Computed properties of Li4Al3GaSe8 (I-4m2)

This crystal was derived from AgGaSe2 (P-4m2) by replacing Ag by Li, then replacing 75% of the Ga by Al in an ordered pattern.

Method
HSE06: hybrid DFT (our DFT code), gave the structure
r2SCAN: meta-GGA DFT (our DFT code), relaxed for itself
PET-MAD-S 1.6: machine-learned potential, relaxed for itself
rSCAN: meta-GGA DFT (GPAW), at the HSE06 geometry

Computing times, on virtual CPUs of a shared Intel Xeon server
Method | k-points | One run
HSE06 (our DFT code) | 4×4×4 | 2.4 min on 4 CPUs
HSE06 (VASP) | 2×2×2 | not given
r2SCAN (our DFT code) | 4×4×4 | 2 min on 1 CPU
rSCAN (GPAW) | 4×4×4 | not given
MS-B86bl (VASP) | 4×4×4 | not given
HSE12 (VASP) | 2×2×2 | not given
PET-MAD-S 1.6 | n/a | under 1 s on 1 CPU
One run is the wall time to compute the 16-atom cell from scratch, at fixed geometry with those k-points, plus any analysis of its bands, orbitals and charges, which differs between methods. Semilocal runs correct the energies, forces and stresses of HSE06 (VASP) for a coarse k-mesh, and a single run's time leaves them out.

Structure
The crystal is tetragonal, I-4m2 (No. 119), with a = 7.790 Å, c = 12.093 Å. Its sites are Al 2c (0, 1/2, 1/4), 4e (0, 0, 0.2495); Ga 2d (1/2, 0, 1/4); Se 8i (0, 0.250, 0.3670), 8i (0.248, 0, 0.1312); Li 8g (0.251, 0.251, 0). Li has 4 Se at 2.52 Å; Al has 4 Se at 2.41 Å; Ga has 4 Se at 2.43 Å.

Properties
Property | Method and value
Band gap (eV) | HSE06 gives 2.61, r2SCAN gives 2.05, rSCAN gives 1.99
Formation energy (eV/atom) | HSE06 gives −1.169, r2SCAN gives −1.192, PET-MAD-S 1.6 gives −1.197
Volume per atom (Å³) | HSE06 gives 22.93, r2SCAN gives 22.91, PET-MAD-S 1.6 gives 22.98
Bulk modulus (GPa) | PET-MAD-S 1.6 gives 41
Harmonic-mean electron mass (m_e) | r2SCAN gives 0.243

In HSE06 the gap is direct in this ordered cell; the valence edge is mainly Se p; the conduction edge is mainly Ga s and Se s.

Stability
At 0 K, PET-MAD-S 1.6 finds no imaginary vibration at the zone centre.